Crystal record: Sn2Ga2Te5 (P-3m1)

Sn2Ga2Te5 was modelled from Ge2Ga2Te5 (P-3m1; itself made from Ge2Sb2Te5 by substitution) by replacing Ge by Sn.

How was it computed?
Our DFT code relaxed the cell in rVV10, with our DFT code's soft PAW datasets, plane waves to 420 eV, Gaussian smearing of 0.1 eV.

Computing times, on virtual CPUs of a shared Intel Xeon (Granite Rapids) server
Method | k-points | One run
rVV10 (our DFT code) | 9×9×2 | 76 s on 1 CPU
r2SCAN+SOC (our DFT code) | 9×9×2 | 6 min on 2 CPUs
One run is the wall time to compute the 9-atom cell from scratch, at fixed geometry with those k-points, plus any analysis of its bands, orbitals and charges, which differs between methods.

The density of states is a broadened average over interpolated bands, and can be 20% or more from the value at the Fermi level itself. The geometry comes from the rVV10 functional, which tends to make lattice constants too large, by up to about 3%.

Where are the atoms?
{"space_group": "P-3m1 (No. 164)", "abc_angstrom": [4.296, 4.296, 17.395], "angles": [90, 90, 120], "sites": [["Ga", "2c", 0, 0, 0.3421], ["Sn", "2d", 0.6667, 0.3333, 0.1165], ["Te", "1a", 0, 0, 0], ["Te", "2d", 0.3333, 0.6667, 0.2214], ["Te", "2d", 0.6667, 0.3333, 0.4188]]}

What does the calculation predict?
Method | Formation energy (eV/atom) | Volume per atom (Å³) | Density of states at E_F (states/eV per atom) | Highest phonon at Γ (cm⁻¹)
rVV10 | −0.204 | 30.89 | 0.52 | 150

It has no band gap in rVV10. With 12×12×3 k-points in place of 9×9×2, rVV10 gives a density of states at E_F of 0.43 states/eV per atom. Local-orbital LDA in the program SIESTA disagrees on the volume per atom, giving 28.00 Å³.

What is known of its stability?
At 0 K, rVV10 finds it unstable, with imaginary vibration at the zone centre (down to 29i cm⁻¹).